Relaxed structures: SnGe9

Biaxial strain was applied to SnGe9 in the (100) plane. Positive strain is tensile. Indices refer to the conventional cell of the ordered crystal (Imm2). On the cubic axes of the simpler crystal in which Ge and Sn aren't told apart, (100) is of the type {110}. The atoms and the rest of the lattice relaxed, so that the only stress is the imposed one.

SnGe9 (Imm2), -1% biaxial strain in the (100) plane, relaxed in r2SCAN (VASP):
{"group": "Imm2", "cell": {"a": 4.096, "b": 20.189, "c": 5.706}, "sites": [["Ge", "2b", 0, 0.5, 0.2219], ["Ge", "4d", 0, 0.1066, 0.2581], ["Ge", "4d", 0, 0.203, 0.0007], ["Ge", "4d", 0, 0.3002, 0.2579], ["Ge", "4d", 0, 0.3969, 0.9985], ["Sn", "2a", 0, 0, 0.9979]]}

SnGe9 (Imm2), -1% biaxial strain in the (100) plane, relaxed in PBE (GPAW):
{"group": "Imm2", "cell": {"a": 4.162, "b": 20.498, "c": 5.796}, "sites": [["Ge", "2b", 0, 0.5, 0.7767], ["Ge", "4d", 0, 0.1063, 0.7422], ["Ge", "4d", 0, 0.2029, 0.9996], ["Ge", "4d", 0, 0.3002, 0.7423], ["Ge", "4d", 0, 0.397, 0.0016], ["Sn", "2a", 0, 0, 0.002]]}

SnGe9 (Imm2), -2% biaxial strain in the (100) plane, relaxed in r2SCAN (VASP):
{"group": "Imm2", "cell": {"a": 4.116, "b": 19.985, "c": 5.648}, "sites": [["Ge", "2b", 0, 0.5, 0.2229], ["Ge", "4d", 0, 0.1067, 0.2593], ["Ge", "4d", 0, 0.2031, 0.9994], ["Ge", "4d", 0, 0.3003, 0.259], ["Ge", "4d", 0, 0.3969, 0.9974], ["Sn", "2a", 0, 0, 0.9969]]}

SnGe9 (Imm2), -2% biaxial strain in the (100) plane, relaxed in PBE (GPAW):
{"group": "Imm2", "cell": {"a": 4.185, "b": 20.291, "c": 5.737}, "sites": [["Ge", "2b", 0, 0.5, 0.7756], ["Ge", "4d", 0, 0.1064, 0.7409], ["Ge", "4d", 0, 0.203, 0.0008], ["Ge", "4d", 0, 0.3003, 0.7411], ["Ge", "4d", 0, 0.397, 0.0028], ["Sn", "2a", 0, 0, 0.0032]]}

SnGe9 (Imm2), -3% biaxial strain in the (100) plane, relaxed in r2SCAN (VASP):
{"group": "Imm2", "cell": {"a": 4.141, "b": 19.781, "c": 5.591}, "sites": [["Ge", "2b", 0, 0.5, 0.776], ["Ge", "4d", 0, 0.1067, 0.7393], ["Ge", "4d", 0, 0.2032, 0.0019], ["Ge", "4d", 0, 0.3003, 0.7396], ["Ge", "4d", 0, 0.3968, 0.0039], ["Sn", "2a", 0, 0, 0.0043]]}

SnGe9 (Imm2), -3% biaxial strain in the (100) plane, relaxed in PBE (GPAW):
{"group": "Imm2", "cell": {"a": 4.212, "b": 20.084, "c": 5.679}, "sites": [["Ge", "2b", 0, 0.5, 0.7742], ["Ge", "4d", 0, 0.1065, 0.7394], ["Ge", "4d", 0, 0.2031, 0.0022], ["Ge", "4d", 0, 0.3003, 0.7396], ["Ge", "4d", 0, 0.397, 0.0043], ["Sn", "2a", 0, 0, 0.0046]]}

SnGe9 (Imm2), -3% biaxial strain in the (100) plane, other dimensions held, relaxed in r2SCAN (VASP):
{"group": "Imm2", "cell": {"a": 4.077, "b": 19.781, "c": 5.591}, "sites": [["Ge", "2b", 0, 0.5, 0.7775], ["Ge", "4d", 0, 0.1068, 0.7405], ["Ge", "4d", 0, 0.2032, 0.0009], ["Ge", "4d", 0, 0.3003, 0.7406], ["Ge", "4d", 0, 0.3968, 0.0029], ["Sn", "2a", 0, 0, 0.0027]]}

SnGe9 (Imm2), -3% biaxial strain in the (100) plane, other dimensions held, relaxed in PBE (GPAW):
{"group": "Imm2", "cell": {"a": 4.14, "b": 20.084, "c": 5.679}, "sites": [["Ge", "2b", 0, 0.5, 0.7759], ["Ge", "4d", 0, 0.1065, 0.7408], ["Ge", "4d", 0, 0.2032, 0.0011], ["Ge", "4d", 0, 0.3004, 0.7407], ["Ge", "4d", 0, 0.397, 0.003], ["Sn", "2a", 0, 0, 0.0027]]}
